Relaxed structures from a DFT study of interstitial Cr in SnO (P4/nmm)

They can include metastable forms and reference structures, such as a clean host or a free molecule. Learned potentials proposed many of the starting structures, and made any amorphous part.

A periodic cell (CrO24Sn24, charge +4), relaxed in r2SCAN+rVV10:
49
Lattice="7.5891 -3.7946 4.7668 3.7946 7.5891 -4.7668 -3.7946 7.5891 4.7668" pbc="T T T"
Sn 2.824 10.414 -1.196
Sn 2.89 6.618 -1.101
Sn 6.616 6.623 -1.15
O 1.064 2.871 -0.052
O 0.904 10.419 -0.077
O 6.624 4.75 0.04
O 0.976 6.624 0
O 8.505 6.631 -0.015
O 2.86 8.555 0.001
O 2.838 12.284 -0.011
O 4.705 2.846 0.136
O 2.899 4.685 0.094
O 4.744 6.668 0.071
Cr 2.92 2.85 0.998
Sn 0.952 8.556 1.1
Sn 0.934 12.291 1.114
Sn 0.917 0.885 1.183
Sn 4.835 0.86 1.168
Sn 8.549 4.74 1.177
Sn 0.916 4.815 1.185
Sn 4.841 4.85 1.226
Sn 4.739 8.588 1.157
Sn -1.203 10.256 3.104
Sn 6.622 6.632 3.547
Sn 6.6 -0.945 3.645
Sn 6.671 2.811 3.574
Sn -0.947 6.578 3.62
Sn 2.836 6.649 3.596
Sn 6.648 10.458 3.598
Sn 2.804 2.829 3.674
Sn 2.803 10.452 3.655
O 2.832 0.963 4.714
O 4.708 2.831 4.689
O 0.963 2.852 4.725
O 2.851 4.723 4.714
O 6.638 4.7 4.687
O 4.736 6.644 4.72
O 6.657 8.544 4.678
O -0.936 8.654 4.681
O 4.76 10.462 4.746
O 6.698 -2.817 4.805
O 6.663 0.934 4.796
O 0.923 6.627 4.789
O -2.814 6.663 4.792
O 2.856 8.523 4.795
Sn 4.751 4.721 5.797
Sn 4.719 0.937 5.901
Sn 0.926 4.709 5.916
Sn 4.794 8.561 5.859

A periodic cell (CrO24Sn24, charge +4, atomic moments summing to 3.4 μB), relaxed in r2SCAN+rVV10:
49
Lattice="7.5891 -3.7946 4.7668 3.7946 7.5891 -4.7668 -3.7946 7.5891 4.7668" pbc="T T T"
Sn 6.623 6.651 -1.133
Sn 2.804 10.437 -1.15
Sn 2.872 6.582 -1.008
O 1.018 2.8 0.002
O 10.407 4.746 0.031
O 6.656 4.78 0.016
O 8.503 6.654 0.031
O 2.829 8.546 0.037
O 0.916 10.458 0.012
O 2.83 12.344 0.036
O 0.918 14.248 0.046
O 0.927 6.63 0.081
O 4.779 6.7 0.073
O 2.927 4.796 0.35
O 2.934 0.862 0.362
O 4.905 2.83 0.436
Cr 2.978 2.83 0.49
Sn 0.939 8.57 1.148
Sn 8.527 4.743 1.171
Sn 4.751 8.604 1.157
Sn 0.942 12.33 1.153
Sn 0.836 0.818 1.284
Sn 4.933 0.763 1.334
Sn 0.84 4.854 1.286
Sn 4.928 4.912 1.334
Sn -1.645 10.383 2.802
Sn 6.697 6.666 3.528
Sn 2.834 2.82 3.609
Sn 6.719 2.802 3.571
Sn 2.821 6.64 3.567
Sn 6.646 10.475 3.579
Sn 6.549 -0.969 3.673
Sn -0.925 6.691 3.739
Sn 2.706 10.456 3.714
O 4.764 6.635 4.626
O 2.87 0.999 4.745
O 4.787 2.843 4.692
O 0.935 2.86 4.701
O 2.894 4.702 4.712
O 6.682 4.734 4.66
O 6.652 8.574 4.686
O 4.71 10.438 4.742
O 6.658 0.911 4.772
O 1.001 6.582 4.817
O 2.877 8.488 4.772
Sn 4.78 4.715 5.698
Sn 4.771 8.568 5.746
Sn 4.742 0.963 5.922
Sn 0.95 4.697 5.913

A periodic cell (CrO24Sn24, charge +2, atomic moments summing to 3.4 μB), relaxed in r2SCAN+rVV10:
49
Lattice="7.5891 -3.7946 4.7668 3.7946 7.5891 -4.7668 -3.7946 7.5891 4.7668" pbc="T T T"
Sn 2.893 10.447 -1.213
Sn 6.637 6.601 -1.087
Sn 2.854 6.528 -1.004
O 0.961 10.442 -0.202
O 8.548 6.628 0.041
O 2.835 8.533 0.015
O 2.824 12.356 0.03
O 6.637 4.726 0.091
O 10.44 4.716 0.093
O 4.747 6.632 0.102
O 0.921 6.655 0.096
O 0.9 14.222 0.095
Cr 2.816 2.816 0.261
O 2.817 0.878 0.439
O 0.884 2.832 0.434
O 4.772 2.809 0.362
O 2.823 4.77 0.372
Sn 0.917 8.599 0.996
Sn 0.908 12.279 1.001
Sn 8.548 4.729 1.197
Sn 4.743 8.571 1.168
Sn 0.805 0.816 1.419
Sn 4.862 0.821 1.397
Sn 4.838 4.827 1.353
Sn 0.818 4.859 1.399
Sn -0.97 10.4 2.456
Sn 6.669 6.655 3.368
Sn 2.83 2.84 3.642
Sn 6.697 2.764 3.573
Sn 2.766 6.689 3.585
Sn 6.667 10.526 3.561
Sn 6.739 -0.961 3.783
Sn -0.962 6.76 3.78
Sn 2.742 10.429 3.755
O 6.666 4.732 4.532
O 4.755 6.661 4.524
O 6.668 8.562 4.521
O 4.756 2.868 4.72
O 2.868 4.772 4.741
O 4.755 10.42 4.741
O 2.847 0.959 4.758
O 0.953 2.872 4.775
O 6.651 0.966 4.854
O 0.958 6.65 4.856
O 2.876 8.508 4.866
Sn 4.8 4.79 5.697
Sn 4.841 8.51 5.735
Sn 4.725 0.96 5.933
Sn 0.948 4.738 5.956

A periodic cell (CrO24Sn24, atomic moments summing to 2.1 μB), relaxed in r2SCAN+rVV10:
49
Lattice="7.5891 -3.7946 4.7668 3.7946 7.5891 -4.7668 -3.7946 7.5891 4.7668" pbc="T T T"
Sn 2.884 10.432 -1.206
Sn 6.649 6.616 -1.102
Sn 2.841 6.512 -1.01
O 1.007 10.471 -0.147
O 8.513 2.853 0.013
O 2.838 8.511 0.005
O 6.62 8.526 0.044
O 4.729 10.404 0.035
O 10.417 4.697 0.059
O 6.646 4.765 0.102
O 0.921 6.642 0.101
O 4.751 6.613 0.083
O 8.575 6.645 0.061
Cr 2.829 2.826 0.209
O 2.855 0.879 0.408
O 0.884 2.809 0.413
O 4.793 2.842 0.38
O 2.821 4.78 0.406
Sn 0.931 8.598 1.054
Sn 0.989 12.361 1.074
Sn 8.558 4.737 1.208
Sn 4.721 8.545 1.196
Sn 0.83 0.781 1.347
Sn 4.866 0.829 1.381
Sn 4.843 4.841 1.369
Sn 0.821 4.851 1.387
Sn -0.945 10.448 2.465
Sn 6.655 6.661 3.51
Sn 6.622 10.482 3.536
Sn 2.799 2.796 3.611
Sn 6.69 2.794 3.58
Sn 2.785 6.678 3.576
Sn -0.924 6.784 3.693
Sn 6.751 -0.969 3.764
Sn 2.742 10.451 3.752
O 4.735 2.799 4.635
O 6.649 4.713 4.612
O 4.7 6.636 4.603
O 6.653 8.59 4.611
O 2.782 4.73 4.653
O -0.889 4.786 4.691
O -2.87 6.683 4.696
O 6.668 0.968 4.828
O 0.985 6.682 4.844
O 2.854 8.53 4.828
Sn 4.73 4.725 5.805
Sn 4.8 8.519 5.806
Sn 4.74 0.977 5.925
Sn 0.945 4.74 5.905

A periodic cell (CrO24Sn24, atomic moments summing to 3.3 μB), relaxed in r2SCAN+rVV10:
49
Lattice="7.5891 -3.7946 4.7668 3.7946 7.5891 -4.7668 -3.7946 7.5891 4.7668" pbc="T T T"
Sn 2.877 10.437 -1.202
Sn 6.644 6.617 -1.114
Sn 2.842 6.516 -1.013
O 0.996 10.47 -0.142
O 8.512 2.845 0.015
O 8.572 6.643 0.05
O 2.83 8.52 0.009
O 6.62 8.529 0.034
O 4.728 10.414 0.028
O 10.416 4.699 0.057
O 6.643 4.763 0.085
O 4.751 6.624 0.078
O 0.92 6.65 0.097
Cr 2.832 2.826 0.275
O 2.853 0.877 0.407
O 0.882 2.813 0.41
O 4.795 2.837 0.37
O 2.828 4.781 0.393
Sn 0.919 8.606 1.065
Sn 0.976 12.351 1.094
Sn 8.551 4.738 1.195
Sn 4.721 8.55 1.188
Sn 0.826 0.783 1.345
Sn 4.876 0.819 1.367
Sn 4.849 4.845 1.353
Sn 0.818 4.859 1.378
Sn -0.956 10.431 2.467
Sn 6.656 6.664 3.512
Sn 6.623 10.482 3.54
Sn 2.803 2.803 3.627
Sn 6.691 2.794 3.571
Sn 2.794 6.676 3.573
Sn -0.934 6.779 3.703
Sn 2.746 10.446 3.744
Sn 6.752 -0.969 3.758
O 4.743 2.812 4.639
O 6.651 4.715 4.609
O 4.713 6.635 4.605
O 6.657 8.588 4.618
O 2.802 4.739 4.663
O -0.905 4.779 4.705
O -2.876 6.672 4.712
O 6.667 0.97 4.824
O 0.987 6.67 4.834
O 2.862 8.52 4.825
Sn 4.743 4.731 5.812
Sn 4.811 8.507 5.817
Sn 4.736 0.977 5.913
Sn 0.947 4.74 5.904

A periodic cell (CrO24Sn24, charge -2, atomic moments summing to 3.3 μB), relaxed in r2SCAN+rVV10:
49
Lattice="7.5891 -3.7946 4.7668 3.7946 7.5891 -4.7668 -3.7946 7.5891 4.7668" pbc="T T T"
Sn 6.645 6.638 -1.158
Sn 2.857 10.441 -1.211
Sn 2.839 6.461 -1.066
O 2.867 8.486 -0.088
O 1.036 10.462 -0.082
O 10.414 4.706 0.025
O 6.642 4.781 0.045
O 0.933 6.602 0.025
O 4.762 6.606 0.045
O 4.703 10.405 0.036
O 6.599 8.537 0.051
Cr 2.838 2.829 0.278
O 2.854 0.873 0.428
O 0.878 2.822 0.416
O 4.815 2.845 0.386
O 2.849 4.792 0.428
Sn 0.975 8.568 1.141
Sn 8.546 4.731 1.157
Sn 4.684 8.528 1.165
Sn 0.984 12.354 1.201
Sn 0.819 0.761 1.342
Sn 4.902 0.819 1.349
Sn 0.817 4.876 1.369
Sn 4.871 4.86 1.364
Sn -0.922 10.452 2.508
Sn 6.619 10.447 3.516
Sn 2.803 2.819 3.626
Sn 6.662 2.825 3.571
Sn 2.825 6.642 3.567
Sn 6.661 6.655 3.612
Sn 6.777 -0.96 3.738
Sn -0.96 6.813 3.66
Sn 2.725 10.443 3.7
O 4.72 2.777 4.626
O -0.88 4.796 4.641
O 2.747 4.723 4.664
O 6.662 4.694 4.697
O 4.705 6.62 4.671
O -2.886 6.702 4.671
O 2.838 8.522 4.746
O 6.652 8.599 4.68
O 4.7 10.471 4.723
O 4.777 -0.935 4.804
O 6.657 0.968 4.808
O 0.976 6.693 4.803
Sn 4.733 0.987 5.916
Sn 0.92 4.757 5.87
Sn 4.783 8.536 5.89
Sn 4.778 4.747 5.975

A periodic cell (CrO24Sn24, charge -4, atomic moments summing to 2 μB), relaxed in r2SCAN+rVV10:
49
Lattice="7.5891 -3.7946 4.7668 3.7946 7.5891 -4.7668 -3.7946 7.5891 4.7668" pbc="T T T"
Sn 2.877 10.439 -1.239
Sn 2.939 6.309 -1.149
Sn 6.529 6.531 -1.074
O 4.926 2.368 -0.532
O 2.921 4.284 -0.501
O 6.803 4.645 -0.108
O 10.222 4.807 -0.07
O 2.987 8.538 -0.134
O 1.074 10.423 -0.058
O 0.847 2.652 -0.015
O 6.453 8.583 -0.036
O 1.196 6.569 0.077
O 4.638 10.563 0.139
O 0.766 14.317 0.079
O 8.649 2.776 0.163
O 4.671 6.422 0.192
O 2.865 1.454 0.628
Sn 4.922 1.089 1.148
Cr 2.437 3.385 1.136
Sn 1.144 8.531 1.11
Sn 0.964 12.34 1.066
Sn 0.748 0.939 1.245
Sn 8.492 4.749 1.185
Sn 4.666 8.516 1.198
Sn 0.693 5.173 1.685
Sn 4.678 4.772 1.768
Sn -0.787 9.985 3.316
Sn 6.668 6.485 3.447
Sn 2.917 6.656 3.417
Sn 6.801 2.799 3.516
Sn -0.898 6.718 3.45
Sn 3.038 10.349 3.534
Sn 6.581 10.445 3.62
Sn 6.643 -0.85 3.691
Sn 2.64 2.921 3.722
O 4.586 2.877 4.613
O 6.704 8.471 4.648
O -0.99 4.906 4.695
O 4.901 6.503 4.733
O 4.636 -0.796 4.814
O 6.778 4.581 4.785
O 2.707 4.859 4.753
O 0.836 6.862 4.806
O 3.137 8.437 4.756
O 6.619 1.057 4.911
Sn 4.66 1.045 5.934
Sn 4.748 4.709 5.862
Sn 0.857 4.976 5.939
Sn 4.902 8.404 5.935

A periodic cell (CrO24Sn24, charge -3, atomic moments summing to 2.7 μB), relaxed in r2SCAN+rVV10:
49
Lattice="7.5891 -3.7946 4.7668 3.7946 7.5891 -4.7668 -3.7946 7.5891 4.7668" pbc="T T T"
Sn 6.64 6.643 -1.169
Sn 2.849 10.435 -1.212
Sn 2.818 6.455 -1.103
O 2.883 8.481 -0.14
O 1.041 10.458 -0.08
O 10.418 4.705 0.016
O 6.635 4.79 0.023
O 0.924 6.584 -0.009
O 4.753 6.604 0.021
O 4.694 10.406 0.041
O 6.594 8.533 0.065
Cr 2.846 2.833 0.252
O 2.876 0.873 0.426
O 0.886 2.811 0.418
O 4.825 2.861 0.389
O 2.85 4.797 0.422
Sn 8.537 4.709 1.13
Sn 4.656 8.513 1.148
Sn 0.983 8.566 1.214
Sn 0.975 12.335 1.222
Sn 0.83 0.757 1.334
Sn 4.928 0.829 1.338
Sn 0.835 4.892 1.366
Sn 4.872 4.866 1.358
Sn -0.905 10.482 2.501
Sn 6.614 10.443 3.505
Sn 6.651 2.836 3.574
Sn 2.825 6.627 3.567
Sn 6.653 6.648 3.634
Sn 6.79 -0.95 3.735
Sn 2.817 2.83 3.66
Sn -0.95 6.818 3.658
Sn 2.706 10.437 3.658
O -0.886 4.795 4.641
O 4.723 2.772 4.672
O 2.755 4.709 4.719
O 6.666 4.698 4.72
O 4.693 6.626 4.688
O -2.876 6.707 4.664
O 2.803 8.52 4.688
O 6.643 8.612 4.686
O 4.688 10.496 4.654
O 4.775 -0.936 4.8
O 6.657 0.957 4.819
O 0.978 6.67 4.822
Sn 4.733 0.976 5.932
Sn 0.907 4.747 5.886
Sn 4.806 4.776 6.029
Sn 4.783 8.542 5.951

A periodic cell (CrO24Sn24, charge -1, atomic moments summing to 1.5 μB), relaxed in r2SCAN+rVV10:
49
Lattice="7.5891 -3.7946 4.7668 3.7946 7.5891 -4.7668 -3.7946 7.5891 4.7668" pbc="T T T"
Sn 2.87 10.426 -1.208
Sn 6.642 6.619 -1.106
Sn 2.845 6.473 -1.049
O 2.869 8.488 -0.088
O 1.024 10.457 -0.113
O 10.431 4.697 0.039
O 0.921 6.602 0.016
O 4.712 10.413 0.036
O 6.636 4.771 0.083
O 4.753 6.603 0.07
O 8.566 6.636 0.054
O 6.608 8.518 0.062
Cr 2.836 2.832 0.191
O 2.873 0.886 0.422
O 0.891 2.816 0.414
O 4.797 2.858 0.387
O 2.836 4.779 0.422
Sn 0.971 8.56 1.114
Sn 0.989 12.352 1.092
Sn 8.551 4.711 1.16
Sn 4.68 8.53 1.162
Sn 0.839 0.779 1.333
Sn 4.899 0.837 1.347
Sn 4.848 4.843 1.375
Sn 0.825 4.868 1.363
Sn -0.927 10.463 2.501
Sn 6.624 10.468 3.525
Sn 6.659 2.816 3.581
Sn 2.813 6.661 3.564
Sn 6.651 6.653 3.579
Sn 2.81 2.808 3.655
Sn -0.92 6.806 3.695
Sn 2.714 10.46 3.702
Sn 6.763 -0.958 3.76
O 6.651 8.608 4.645
O 4.717 2.806 4.712
O 2.793 4.721 4.708
O 6.648 4.706 4.674
O -0.894 4.793 4.676
O 4.697 6.641 4.658
O -2.857 6.686 4.694
O 2.823 8.539 4.734
O 4.708 10.478 4.679
O 6.641 0.964 4.826
O 0.993 6.668 4.827
Sn 4.734 0.963 5.945
Sn 0.928 4.747 5.899
Sn 4.743 4.751 5.886
Sn 4.772 8.559 5.865

A periodic cell (CrO24Sn24, charge -1, atomic moments summing to 2.7 μB), relaxed in r2SCAN+rVV10:
49
Lattice="7.5891 -3.7946 4.7668 3.7946 7.5891 -4.7668 -3.7946 7.5891 4.7668" pbc="T T T"
Sn 2.864 10.441 -1.203
Sn 6.644 6.638 -1.134
Sn 2.837 6.495 -1.02
O 1.006 10.481 -0.124
O 8.484 2.852 0.037
O 2.82 8.509 -0.01
O 4.709 10.398 0.032
O 10.401 4.693 0.065
O 6.635 4.787 0.073
O 0.925 6.638 0.102
O 4.745 6.626 0.064
O 6.612 8.536 0.062
Cr 2.842 2.823 0.247
O 2.871 0.876 0.406
O 0.891 2.798 0.41
O 4.808 2.839 0.397
O 2.836 4.778 0.409
Sn 0.925 8.609 1.078
Sn 8.539 4.747 1.197
Sn 4.705 8.546 1.188
Sn 0.983 12.377 1.152
Sn 0.839 0.765 1.339
Sn 4.881 0.808 1.364
Sn 0.822 4.852 1.378
Sn 4.851 4.855 1.359
Sn -0.936 10.447 2.454
Sn 6.613 10.476 3.527
Sn 2.798 2.8 3.625
Sn 6.69 2.799 3.567
Sn 2.808 6.653 3.575
Sn 6.657 6.668 3.554
Sn -0.943 6.799 3.662
Sn 6.76 -0.984 3.756
Sn 2.735 10.451 3.751
O 4.752 2.781 4.595
O 6.66 4.703 4.629
O 4.708 6.623 4.628
O 6.648 8.607 4.642
O 2.778 4.728 4.652
O -0.888 4.787 4.653
O -2.877 6.703 4.651
O 4.781 -0.937 4.82
O 6.682 0.958 4.808
O 0.988 6.679 4.817
O 2.864 8.515 4.809
Sn 4.806 8.503 5.839
Sn 4.744 0.993 5.908
Sn 0.932 4.745 5.873
Sn 4.759 4.719 5.901

A periodic cell (CrO24Sn24, charge -1, atomic moments summing to 3.8 μB), relaxed in r2SCAN+rVV10:
49
Lattice="7.5891 -3.7946 4.7668 3.7946 7.5891 -4.7668 -3.7946 7.5891 4.7668" pbc="T T T"
Sn 2.862 10.438 -1.204
Sn 2.839 6.484 -1.058
Sn 6.643 6.623 -1.135
O 2.859 8.506 -0.076
O 1.01 10.461 -0.103
O 10.421 4.7 0.033
O 0.926 6.619 0.028
O 6.613 8.528 0.035
O 4.719 10.428 0.023
O 6.636 4.772 0.053
O 4.754 6.619 0.056
Cr 2.837 2.822 0.307
O 2.861 0.868 0.433
O 0.882 2.814 0.423
O 4.806 2.841 0.371
O 2.839 4.78 0.398
Sn 0.969 8.569 1.132
Sn 0.966 12.342 1.12
Sn 8.543 4.719 1.151
Sn 4.691 8.54 1.154
Sn 0.815 0.775 1.342
Sn 4.91 0.821 1.341
Sn 4.859 4.852 1.349
Sn 0.823 4.877 1.361
Sn -0.95 10.432 2.507
Sn 6.62 10.468 3.53
Sn 2.812 2.819 3.65
Sn 6.673 2.816 3.571
Sn 2.821 6.658 3.564
Sn 6.654 6.657 3.584
Sn 6.774 -0.955 3.745
Sn -0.936 6.8 3.699
Sn 2.721 10.443 3.692
O 4.73 2.817 4.688
O 2.81 4.728 4.711
O 6.659 4.711 4.669
O -0.915 4.787 4.702
O 4.714 6.639 4.662
O -2.878 6.673 4.715
O 2.84 8.521 4.744
O 6.643 8.601 4.656
O 4.705 10.467 4.696
O 4.774 -0.945 4.8
O 6.653 0.97 4.818
O 0.991 6.657 4.817
Sn 4.733 0.968 5.921
Sn 0.934 4.745 5.902
Sn 4.758 4.747 5.873
Sn 4.779 8.551 5.884

A periodic cell (CrO24Sn24, charge +1, atomic moments summing to 2.7 μB), relaxed in r2SCAN+rVV10:
49
Lattice="7.5891 -3.7946 4.7668 3.7946 7.5891 -4.7668 -3.7946 7.5891 4.7668" pbc="T T T"
Sn 2.894 10.438 -1.197
Sn 6.635 6.602 -1.084
Sn 2.858 6.536 -1.012
O 0.977 10.448 -0.183
O 8.555 6.629 0.047
O 2.844 8.534 0.02
O 6.631 8.526 0.018
O 4.747 10.443 0.034
O 6.633 4.744 0.105
O 10.442 4.713 0.086
O 0.925 6.642 0.08
O 4.751 6.628 0.11
O 0.917 14.236 0.052
Cr 2.827 2.822 0.213
O 2.84 0.883 0.402
O 0.893 2.827 0.407
O 4.777 2.826 0.35
O 2.829 4.77 0.357
Sn 0.92 8.587 1.026
Sn 0.917 12.301 1.022
Sn 8.553 4.73 1.199
Sn 4.735 8.561 1.19
Sn 0.83 0.818 1.383
Sn 4.861 0.83 1.371
Sn 4.83 4.823 1.356
Sn 0.831 4.851 1.376
Sn -0.97 10.422 2.416
Sn 6.659 6.657 3.447
Sn 2.817 2.82 3.644
Sn 6.687 2.77 3.576
Sn 2.776 6.684 3.584
Sn 6.657 10.52 3.556
Sn 2.746 10.447 3.74
Sn 6.738 -0.961 3.771
Sn -0.942 6.748 3.755
O 6.655 8.588 4.548
O 6.654 4.714 4.56
O 4.726 6.659 4.567
O 4.745 2.84 4.716
O 2.843 4.756 4.728
O 4.747 10.447 4.736
O 6.65 0.964 4.849
O -0.949 4.761 4.789
O 2.854 8.525 4.833
O 0.974 6.647 4.854
Sn 4.776 4.769 5.737
Sn 4.815 8.533 5.773
Sn 4.729 0.958 5.939
Sn 0.952 4.736 5.954

A periodic cell (CrO24Sn24, charge +1, atomic moments summing to 4 μB), relaxed in r2SCAN+rVV10:
49
Lattice="7.5891 -3.7946 4.7668 3.7946 7.5891 -4.7668 -3.7946 7.5891 4.7668" pbc="T T T"
Sn 2.871 10.44 -1.217
Sn 6.645 6.609 -1.123
Sn 2.839 6.511 -1
O 0.979 10.466 -0.15
O 8.52 2.82 0.02
O 8.562 6.638 0.037
O 2.818 8.52 0.014
O 4.734 10.424 -0.01
O 0.909 14.252 -0.017
O 6.646 4.746 0.073
O 10.415 4.703 0.062
O 4.75 6.63 0.072
O 0.913 6.661 0.115
Cr 2.828 2.824 0.332
O 2.838 0.878 0.437
O 0.882 2.819 0.429
O 4.792 2.821 0.393
O 2.824 4.782 0.413
Sn 0.911 8.612 1.03
Sn 0.981 12.343 1.068
Sn 8.547 4.738 1.193
Sn 4.731 8.561 1.166
Sn 0.804 0.784 1.371
Sn 4.878 0.805 1.393
Sn 0.802 4.864 1.396
Sn 4.86 4.853 1.35
Sn -0.954 10.43 2.511
Sn 6.668 6.669 3.45
Sn 6.63 10.485 3.546
Sn 2.816 2.814 3.614
Sn 6.697 2.789 3.569
Sn 2.79 6.684 3.577
Sn -0.947 6.793 3.725
Sn 6.754 -0.97 3.765
Sn 2.739 10.428 3.764
O 4.75 2.832 4.639
O 6.654 4.734 4.587
O 4.74 6.641 4.578
O 6.67 8.566 4.605
O 2.822 4.748 4.661
O -0.924 4.783 4.702
O 2.835 0.955 4.763
O 6.666 0.969 4.827
O 0.974 6.672 4.833
O 2.882 8.504 4.866
Sn 4.746 4.737 5.78
Sn 4.832 8.493 5.789
Sn 4.731 0.974 5.904
Sn 0.942 4.737 5.894

A periodic cell (CrO50Sn50, atomic moments summing to 2.2 μB), relaxed in r2SCAN+rVV10:
101
Lattice="0 -11.3837 4.7668 -7.5891 3.7946 9.5336 -11.3837 3.7946 -4.7668" pbc="T T T"
Sn -12.325 -0.952 -1.18
Sn -12.346 2.827 -1.177
Sn -8.536 2.807 -1.184
Sn -8.543 -1.037 -1.071
O -12.325 -2.827 0.017
O -4.751 -2.825 0.041
O -6.625 -0.954 0.035
O -2.848 -0.955 -0.042
O -10.457 -0.943 0.024
O -12.341 0.947 -0.009
O -8.535 0.925 -0.009
O -4.739 0.935 -0.01
O -10.435 2.832 -0.036
O -14.236 2.86 -0.013
Cr -8.539 -4.753 0.133
O -10.487 -4.763 0.317
O -6.589 -4.747 0.317
O -8.543 -2.801 0.315
Sn -2.819 -2.844 1.138
Sn -2.855 0.928 1.15
Sn -14.237 0.954 1.131
Sn -10.441 0.969 1.144
Sn -6.643 0.965 1.149
Sn -14.224 4.78 1.108
Sn -10.537 -6.769 1.322
Sn -6.514 -6.757 1.313
Sn -10.544 -2.738 1.307
Sn -6.535 -2.741 1.325
Sn -12.303 -4.768 3.538
Sn -12.301 -0.913 3.496
Sn -8.552 2.839 3.546
Sn -16.125 2.927 3.466
Sn -12.322 2.88 3.544
Sn -4.706 -8.564 3.594
Sn -8.541 -4.751 3.614
Sn -4.727 -4.747 3.59
Sn -8.536 -0.918 3.586
Sn -4.735 -0.931 3.595
Sn -0.849 -8.547 3.698
O -14.207 -0.932 4.536
O -16.143 1.004 4.517
O -14.222 -4.753 4.633
O -12.312 -2.827 4.641
O -6.631 -8.553 4.731
O -8.538 -6.654 4.731
O -4.732 -6.658 4.738
O -12.329 -6.649 4.729
O -10.432 -4.75 4.741
O -6.646 -4.747 4.728
O -2.843 -4.747 4.744
O -8.552 -2.839 4.725
O -4.746 -2.84 4.735
O -10.44 -0.91 4.72
O -6.643 -0.929 4.745
O -12.342 0.979 4.706
O -8.537 0.976 4.742
O -4.748 0.968 4.734
O -14.241 2.862 4.681
O -10.436 2.861 4.707
O -6.635 2.86 4.682
O -12.333 4.745 4.731
O -16.109 4.776 4.724
O -0.944 -10.472 4.803
O -2.813 -8.551 4.76
O -18.039 6.632 4.781
Sn -14.22 -2.844 5.748
Sn -14.275 0.942 5.715
Sn -10.442 -6.652 5.888
Sn -6.639 -6.655 5.879
Sn -2.857 -6.645 5.9
Sn -10.463 -2.82 5.861
Sn -6.646 -2.833 5.873
Sn -10.451 0.971 5.878
Sn -6.635 0.983 5.886
Sn -18.016 4.702 5.866
Sn -14.229 4.72 5.89
Sn -16.142 -0.936 7.149
Sn -4.736 -8.576 8.248
Sn -8.589 -4.738 8.235
Sn -4.745 -4.727 8.17
Sn -12.344 -4.729 8.34
Sn -8.595 -0.902 8.274
Sn -12.348 2.828 8.374
Sn -8.527 2.864 8.36
Sn -16.115 -4.639 8.451
Sn -12.431 -0.946 8.462
O -4.734 -6.661 9.293
O -6.676 -4.723 9.283
O -8.564 -2.825 9.377
O -6.646 -0.901 9.364
O -8.536 -6.635 9.452
O -10.43 -4.746 9.477
O -10.457 -0.932 9.496
O -8.546 0.956 9.489
O -14.194 -4.736 9.551
O -12.317 -2.864 9.555
O -16.119 -2.907 9.861
Sn -6.61 -6.599 10.469
Sn -6.65 -2.81 10.492
Sn -10.424 -6.627 10.637
Sn -10.386 -2.844 10.634

A periodic cell (CrO50Sn50, atomic moments summing to 2.2 μB), relaxed in r2SCAN+rVV10:
101
Lattice="0 -11.3837 4.7668 -7.5891 3.7946 9.5336 -11.3837 3.7946 -4.7668" pbc="T T T"
Sn -12.315 -0.964 -1.175
Sn -12.349 2.83 -1.179
Sn -8.539 2.81 -1.188
Sn -8.541 -1.031 -1.072
O -12.324 -2.829 0.023
O -4.747 -2.826 0.032
O -2.844 -0.958 -0.04
O -10.455 -0.947 0.035
O -6.624 -0.95 0.03
O -12.339 0.941 -0.025
O -8.539 0.927 -0.012
O -4.738 0.939 -0.012
O -10.439 2.837 -0.035
O -14.23 2.858 -0.002
Cr -8.535 -4.753 0.136
O -10.483 -4.76 0.311
O -6.587 -4.749 0.317
O -8.537 -2.802 0.305
Sn -2.816 -2.846 1.133
Sn -14.229 0.947 1.127
Sn -2.856 0.924 1.147
Sn -10.442 0.973 1.145
Sn -6.643 0.967 1.146
Sn -14.225 4.771 1.126
Sn -10.541 -6.768 1.315
Sn -6.52 -6.756 1.321
Sn -10.536 -2.743 1.312
Sn -6.531 -2.735 1.318
Sn -12.296 -0.91 3.498
Sn -8.561 2.833 3.537
Sn -16.128 2.929 3.468
Sn -12.315 2.884 3.537
Sn -4.705 -8.563 3.593
Sn -12.316 -4.761 3.554
Sn -8.54 -4.742 3.613
Sn -4.728 -4.746 3.586
Sn -8.533 -0.922 3.59
Sn -4.729 -0.932 3.596
Sn -0.854 -8.548 3.696
O -14.212 -0.926 4.532
O -16.136 1.001 4.507
O -6.635 -8.552 4.728
O -4.734 -6.658 4.736
O -12.335 -6.644 4.73
O -8.542 -6.649 4.724
O -2.838 -4.75 4.735
O -14.227 -4.735 4.681
O -10.436 -4.739 4.739
O -6.645 -4.745 4.731
O -12.333 -2.822 4.674
O -8.548 -2.837 4.736
O -4.739 -2.841 4.734
O -10.441 -0.919 4.729
O -6.637 -0.926 4.746
O -12.336 0.978 4.688
O -8.541 0.974 4.738
O -4.737 0.969 4.737
O -14.24 2.869 4.664
O -10.438 2.86 4.712
O -6.637 2.852 4.663
O -16.121 4.772 4.727
O -12.331 4.753 4.721
O -0.942 -10.47 4.793
O -2.812 -8.551 4.762
O -18.041 6.63 4.784
Sn -14.249 -2.813 5.721
Sn -14.259 0.96 5.726
Sn -6.642 -6.656 5.875
Sn -10.443 -6.647 5.884
Sn -2.859 -6.646 5.901
Sn -10.459 -2.819 5.876
Sn -6.639 -2.832 5.876
Sn -10.453 0.971 5.878
Sn -6.637 0.987 5.881
Sn -18.021 4.707 5.877
Sn -14.229 4.713 5.887
Sn -16.14 -0.94 7.149
Sn -8.595 -4.739 8.23
Sn -4.748 -4.728 8.156
Sn -4.736 -8.58 8.25
Sn -12.349 -4.72 8.348
Sn -8.587 -0.91 8.287
Sn -8.527 2.863 8.348
Sn -12.343 2.832 8.366
Sn -16.118 -4.645 8.454
Sn -12.427 -0.946 8.461
O -4.743 -6.659 9.283
O -6.679 -4.732 9.275
O -8.547 -6.632 9.429
O -8.548 -2.83 9.406
O -6.643 -0.925 9.404
O -10.435 -4.736 9.474
O -10.453 -0.94 9.497
O -8.54 0.95 9.484
O -14.196 -4.74 9.559
O -12.319 -2.863 9.565
O -16.122 -2.906 9.852
Sn -6.633 -6.618 10.479
Sn -6.628 -2.845 10.466
Sn -10.423 -6.625 10.633
Sn -10.389 -2.844 10.647
